Relaxed structures: TiGePTe2

Sheets with different numbers of (0001) layers were taken from layered TiGePTe2, stacked as in the bulk. Indices refer to the conventional cell of the ordered crystal (R3m). Each sheet stands free in vacuum, and its atoms and in-plane lattice relaxed.

A sheet of TiGePTe2 (R3m), 1 layer, relaxed in PBE+D3(BJ):
5
Lattice="3.588 0 0 -1.794 3.1073 0 0 0 19.8006" pbc="T T F"
Te 0 2.072 6.474
Ge 1.794 1.036 8.394
P 0 0 10.094
Ti 0 2.072 11.482
Te 1.794 1.036 13.329

A sheet of TiGePTe2 (R3m), 2 layers, relaxed in PBE+D3(BJ):
10
Lattice="3.5843 0 0 -1.7922 3.1041 0 0 0 29.7172" pbc="T T F"
Te 0 2.069 6.436
Ge 1.792 1.035 8.376
P 0 0 10.065
Ti 0 2.069 11.467
Te 1.792 1.035 13.293
Te 0 0 16.424
Ge 0 2.069 18.341
P 1.792 1.035 20.032
Ti 0 0 21.422
Te 0 2.069 23.271

A sheet of TiGePTe2 (R3m), 3 layers, relaxed in PBE+D3(BJ):
15
Lattice="3.5888 0 0 -1.7944 3.108 0 0 0 39.6337" pbc="T T F"
Te 0 2.072 6.442
Ge 1.794 1.036 8.377
P 0 0 10.069
Ti 0 2.072 11.469
Te 1.794 1.036 13.291
Te 0 0 16.406
Ge 0 2.072 18.318
P 1.794 1.036 20.006
Ti 0 0 21.401
Te 0 2.072 23.226
Te 1.794 1.036 26.345
Ge 0 0 28.252
P 0 2.072 29.947
Ti 1.794 1.036 31.334
Te 0 0 33.182
